Relaxed structures: Sc5GaTe4

In Sc5GaTe4 at 0.5 GPa, every Ga atom was replaced by Al, Fe or In. Each began in the structure of Sc5GaTe4, and the atoms and the lattice relaxed at 0.5 GPa within its symmetry.

Sc5GaTe4 (I4/m), at 0.5 GPa, relaxed in BEEF-vdW (VASP):
{"group": "I4/m", "cell": {"a": 9.279, "c": 5.819}, "sites": [["Ga", "2b", 0, 0, 0.5], ["Sc", "2a", 0, 0, 0], ["Sc", "8h", 0.0951, 0.727, 0.5], ["Te", "8h", 0.0927, 0.6952, 0]]}

Sc5AlTe4 (I4/m), at 0.5 GPa, relaxed in r2SCAN (VASP):
{"group": "I4/m", "cell": {"a": 9.265, "c": 5.822}, "sites": [["Al", "2b", 0, 0, 0.5], ["Sc", "2a", 0, 0, 0], ["Sc", "8h", 0.0946, 0.7205, 0.5], ["Te", "8h", 0.0945, 0.6967, 0]]}

Sc5AlTe4 (I4/m), at 0.5 GPa, relaxed in PBEsol (VASP):
{"group": "I4/m", "cell": {"a": 9.117, "c": 5.748}, "sites": [["Al", "2b", 0, 0, 0.5], ["Sc", "2a", 0, 0, 0], ["Sc", "8h", 0.0968, 0.7165, 0.5], ["Te", "8h", 0.0941, 0.6965, 0]]}

Sc5AlTe4 (I4/m), at 0.5 GPa, relaxed in BEEF-vdW (VASP):
{"group": "I4/m", "cell": {"a": 9.306, "c": 5.838}, "sites": [["Al", "2b", 0, 0, 0.5], ["Sc", "2a", 0, 0, 0], ["Sc", "8h", 0.0949, 0.7219, 0.5], ["Te", "8h", 0.094, 0.6962, 0]]}

Sc5FeTe4 (I4/m), at 0.5 GPa, spin-polarized, relaxed in r2SCAN (VASP):
{"group": "I4/m", "cell": {"a": 9.245, "c": 5.753}, "sites": [["Fe", "2b", 0, 0, 0.5], ["Sc", "2a", 0, 0, 0], ["Sc", "8h", 0.084, 0.7601, 0.5], ["Te", "8h", 0.0971, 0.6923, 0]]}

Sc5FeTe4 (I4/m), at 0.5 GPa, spin-polarized, relaxed in PBEsol (VASP):
{"group": "I4/m", "cell": {"a": 9.055, "c": 5.687}, "sites": [["Fe", "2b", 0, 0, 0.5], ["Sc", "2a", 0, 0, 0], ["Sc", "8h", 0.0876, 0.7569, 0.5], ["Te", "8h", 0.0917, 0.6898, 0]]}

Sc5FeTe4 (I4/m), at 0.5 GPa, spin-polarized, relaxed in BEEF-vdW (VASP):
{"group": "I4/m", "cell": {"a": 9.312, "c": 5.77}, "sites": [["Fe", "2b", 0, 0, 0.5], ["Sc", "2a", 0, 0, 0], ["Sc", "8h", 0.0846, 0.7604, 0.5], ["Te", "8h", 0.0977, 0.6922, 0]]}

Sc5InTe4 (I4/m), at 0.5 GPa, relaxed in r2SCAN (VASP):
{"group": "I4/m", "cell": {"a": 9.31, "c": 5.869}, "sites": [["In", "2b", 0, 0, 0.5], ["Sc", "2a", 0, 0, 0], ["Sc", "8h", 0.0973, 0.7106, 0.5], ["Te", "8h", 0.0967, 0.6979, 0]]}

Sc5InTe4 (I4/m), at 0.5 GPa, relaxed in PBEsol (VASP):
{"group": "I4/m", "cell": {"a": 9.165, "c": 5.79}, "sites": [["In", "2b", 0, 0, 0.5], ["Sc", "2a", 0, 0, 0], ["Sc", "8h", 0.0982, 0.7066, 0.5], ["Te", "8h", 0.0973, 0.6986, 0]]}

Sc5InTe4 (I4/m), at 0.5 GPa, relaxed in BEEF-vdW (VASP):
{"group": "I4/m", "cell": {"a": 9.355, "c": 5.899}, "sites": [["In", "2b", 0, 0, 0.5], ["Sc", "2a", 0, 0, 0], ["Sc", "8h", 0.0974, 0.7087, 0.5], ["Te", "8h", 0.0972, 0.6984, 0]]}
